Relaxed structures: MnNi2Zn

In MnNi2Zn, one Mn atom in 8 was replaced by Ti, Fe or Mo. All runs used one cell of 32 atoms, in which the atoms and the lattice relaxed.

MnNi2Zn (P4/mmm), spin-polarized, relaxed in PBEsol:
{"group": "P4/mmm", "cell": {"a": 3.756, "c": 3.288}, "sites": [["Mn", "1a", 0, 0, 0], ["Ni", "2e", 0, 0.5, 0.5], ["Zn", "1c", 0.5, 0.5, 0]]}

Ti substituting for Mn in MnNi2Zn (P4/mmm), 1 in 8, spin-polarized, relaxed in PBEsol:
{"group": "I4/mmm", "cell": {"a": 7.541, "c": 13.135}, "sites": [["Mn", "2b", 0, 0, 0.5], ["Mn", "4c", 0, 0.5, 0], ["Mn", "4d", 0, 0.5, 0.25], ["Mn", "4e", 0, 0, 0.2494], ["Ni", "16n", 0, 0.2494, 0.3743], ["Ni", "16n", 0, 0.2505, 0.1241], ["Ti", "2a", 0, 0, 0], ["Zn", "8f", 0.25, 0.25, 0.25], ["Zn", "8h", 0.2462, 0.2462, 0.5]]}

Ti substituting for Mn in MnNi2Zn (P4/mmm), 1 in 8, spin-polarized, relaxed in r2SCAN (doubtful: it relaxed to a cell whose proportions differ from the given one's by over 8%):
{"group": "I4/mmm", "cell": {"a": 7.916, "c": 12.25}, "sites": [["Mn", "2b", 0, 0, 0.5], ["Mn", "4c", 0, 0.5, 0], ["Mn", "4d", 0, 0.5, 0.25], ["Mn", "4e", 0, 0, 0.2505], ["Ni", "16n", 0, 0.2497, 0.1243], ["Ni", "16n", 0, 0.2498, 0.3746], ["Ti", "2a", 0, 0, 0], ["Zn", "8f", 0.25, 0.25, 0.25], ["Zn", "8h", 0.248, 0.248, 0.5]]}

Fe substituting for Mn in MnNi2Zn (P4/mmm), 1 in 8, spin-polarized, relaxed in PBEsol:
{"group": "I4/mmm", "cell": {"a": 7.491, "c": 13.188}, "sites": [["Fe", "2a", 0, 0, 0], ["Mn", "2b", 0, 0, 0.5], ["Mn", "4c", 0, 0.5, 0], ["Mn", "4d", 0, 0.5, 0.25], ["Mn", "4e", 0, 0, 0.2504], ["Ni", "16n", 0, 0.2477, 0.1237], ["Ni", "16n", 0, 0.2504, 0.375], ["Zn", "8f", 0.25, 0.25, 0.25], ["Zn", "8h", 0.2499, 0.2499, 0.5]]}

Fe substituting for Mn in MnNi2Zn (P4/mmm), 1 in 8, spin-polarized, relaxed in r2SCAN (doubtful: it relaxed to a cell whose proportions differ from the given one's by over 8%):
{"group": "I4/mmm", "cell": {"a": 7.862, "c": 12.32}, "sites": [["Fe", "2a", 0, 0, 0], ["Mn", "2b", 0, 0, 0.5], ["Mn", "4c", 0, 0.5, 0], ["Mn", "4d", 0, 0.5, 0.25], ["Mn", "4e", 0, 0, 0.2506], ["Ni", "16n", 0, 0.2464, 0.1229], ["Ni", "16n", 0, 0.2502, 0.3747], ["Zn", "8f", 0.25, 0.25, 0.25], ["Zn", "8h", 0.2488, 0.2488, 0.5]]}

Mo substituting for Mn in MnNi2Zn (P4/mmm), 1 in 8, spin-polarized, relaxed in PBEsol:
{"group": "I4/mmm", "cell": {"a": 7.56, "c": 13.104}, "sites": [["Mn", "2b", 0, 0, 0.5], ["Mn", "4c", 0, 0.5, 0], ["Mn", "4d", 0, 0.5, 0.25], ["Mn", "4e", 0, 0, 0.2497], ["Mo", "2a", 0, 0, 0], ["Ni", "16n", 0, 0.2498, 0.3742], ["Ni", "16n", 0, 0.2514, 0.1246], ["Zn", "8f", 0.25, 0.25, 0.25], ["Zn", "8h", 0.2466, 0.2466, 0.5]]}

Mo substituting for Mn in MnNi2Zn (P4/mmm), 1 in 8, spin-polarized, relaxed in r2SCAN (doubtful: it relaxed to a cell whose proportions differ from the given one's by over 8%):
{"group": "I4/mmm", "cell": {"a": 7.862, "c": 12.456}, "sites": [["Mn", "2b", 0, 0, 0.5], ["Mn", "4c", 0, 0.5, 0], ["Mn", "4d", 0, 0.5, 0.25], ["Mn", "4e", 0, 0, 0.2514], ["Mo", "2a", 0, 0, 0], ["Ni", "16n", 0, 0.2497, 0.1252], ["Ni", "16n", 0, 0.2503, 0.3747], ["Zn", "8f", 0.25, 0.25, 0.25], ["Zn", "8h", 0.2483, 0.2483, 0.5]]}
